Computed properties of YAgAu2 (P4/mmm)

YAgAu2 was derived from YRhAu2 (P4/mmm) by replacing Rh by Ag.

Structure relaxed by r2SCAN in our DFT code. Also run on that structure: all-electron WC+SOC (FLEUR). Relaxed separately: the hybrid HSE06 (our DFT code) and PBEsol (our DFT code).

Computing times, on virtual CPUs of a shared AMD EPYC server
Method | k-points | One run
r2SCAN (our DFT code) | 10×10×9 | 43 s on 1 CPU
r2SCAN (VASP) | 10×10×9 | not given
PBEsol (our DFT code) | 10×10×9 | 29 s on 1 CPU
WC+SOC (FLEUR) | 10×10×9 | not given
TM (VASP) | 10×10×9 | not given
HSE06 (our DFT code) | 8×8×7 | 37 s on 4 CPUs
One run is the wall time to compute the 4-atom cell from scratch, at fixed geometry with those k-points, plus any analysis of its bands, orbitals and charges, which differs between methods.

A machine-learned potential finds that this structure, once disturbed, distorts and gains at least 48 meV per atom. The Fermi velocity is from interpolated bands, which at times puts it 10 to 20% too low. HSE06 tends to make a metal's bands too wide and its moments too large, so a GGA is often nearer to measurement. The density of states is a broadened average over interpolated bands, and can be 20% or more from the value at the Fermi level itself.

Formation energy (eV/atom): r2SCAN gives −0.486, HSE06 gives −0.447, PBEsol gives −0.452
Volume per atom (Å³): r2SCAN gives 20.37, HSE06 gives 20.63, PBEsol gives 19.64
Bulk modulus (GPa): HSE06 gives 89, PBEsol gives 107
Density of states at E_F (states/eV per atom): r2SCAN gives 0.58, HSE06 gives 0.48, PBEsol gives 0.61, WC+SOC gives 0.61
Shear modulus (GPa): PBEsol gives 22
Debye temperature from elasticity (K): PBEsol gives 168
Highest phonon at Γ (cm⁻¹): HSE06 gives 145, PBEsol gives 154
Mean Fermi velocity (10⁵ m/s): r2SCAN gives 6.0, HSE06 gives 7.0, PBEsol gives 5.7, WC+SOC gives 5.4

It has no band gap in r2SCAN. It has none in HSE06 either.

At 0 K, PBEsol finds no imaginary vibration at the zone centre, though the machine-learned potential PET-OMAD-S finds it unstable, with imaginary vibration in a supercell of 64 atoms (down to 51i cm⁻¹).

The crystal is tetragonal (P4/mmm). Its primitive cell in fractional coordinates:
a, b, c = 4.524, 4.524, 3.981 Å; α, β, γ = 90°, 90°, 90°
Y 0 0 0
Ag 0.5 0.5 0
Au 0 0.5 0.5
Au 0.5 0 0.5